Crystal record: Mo2IrCuAl2 (F222)

This crystal was built from Ru2IrCuAl2 (F222; itself made from Al2Cu by substitution) by replacing Ru by Mo.

How was it computed?
The geometry is from PBEsol (420 eV cutoff) under symmetry constraints. Values from the hybrid HSE06 follow a separate relaxation.

Computing times, on virtual CPUs of a shared AMD EPYC server
Method | k-points | One run
PBEsol | 9×9×9 | 53 s on 1 CPU
r2SCAN+SOC | 9×9×9 | 58 s on 2 CPUs
HSE06 | 7×7×7 | 54 s on 4 CPUs
One run is the wall time to compute the 6-atom cell from scratch, at fixed geometry with those k-points, plus any analysis of its bands, orbitals and charges, which differs between methods.

The plasma energy is the unscreened one, from the bands' slopes on the Fermi surface, which was sampled on a fine grid of its own, and not on the k-mesh. It is not the plasmon's energy, which is shifted by transitions between bands. Among metals that have been measured, Drude fits to optical data mostly come within 10% of such values for simple and noble metals. They are up to about 40% lower for transition metals and their compounds, and lower still for strongly correlated ones. The mean over directions is a root mean square. Spin-orbit coupling can matter with Ir: in tests on metals with 5d elements, it lowered the plasma energy by 5% typically and 17% at most. The resistivity is only the part that phonons cause in a perfect, ordered crystal, by the Boltzmann equation with harmonic phonons and no thermal expansion. In tests, half of 74 compounds measured 1.1 to 2 times r2SCAN's value, or 1.2 to 2.1 times PBEsol's, in part from their defects. A quarter measured more, carbides often several times as much, and a few about a third less than was computed. Spin-orbit coupling is left out, and can matter with Ir: in tests with Ta, W, Re, Ir and Pt, leaving it out put the resistivity 4 to 36% low. The mean over directions is the inverse of the mean conductivity, and is near a polycrystal's value. HSE06 tends to make a metal's bands too wide and its moments too large, so a GGA is often nearer to measurement.

Where are the atoms?
Orthorhombic, F222 (No. 22), with a = 4.904 Å, b = 7.795 Å, c = 9.213 Å
Al 8h (1/4, 1/4, 0.106)
Cu 4a (0, 0, 0)
Mo 8i (1/4, 0.093, 3/4)
Ir 4b (0, 0, 1/2)

What does the calculation predict?
Formation energy (eV/atom): PBEsol gives −0.187, HSE06 gives −0.209
Volume per atom (Å³): PBEsol gives 14.67, HSE06 gives 14.74
Resistivity from phonons at 300 K (mean over directions), in μΩ cm: PBEsol gives 36.1
Drude plasma energy (mean over directions), in eV: PBEsol gives 3.64

It has no band gap in PBEsol. It has none in HSE06 either.

What is known of its stability?
At 0 K, PBEsol finds no imaginary vibration in a supercell of 384 atoms.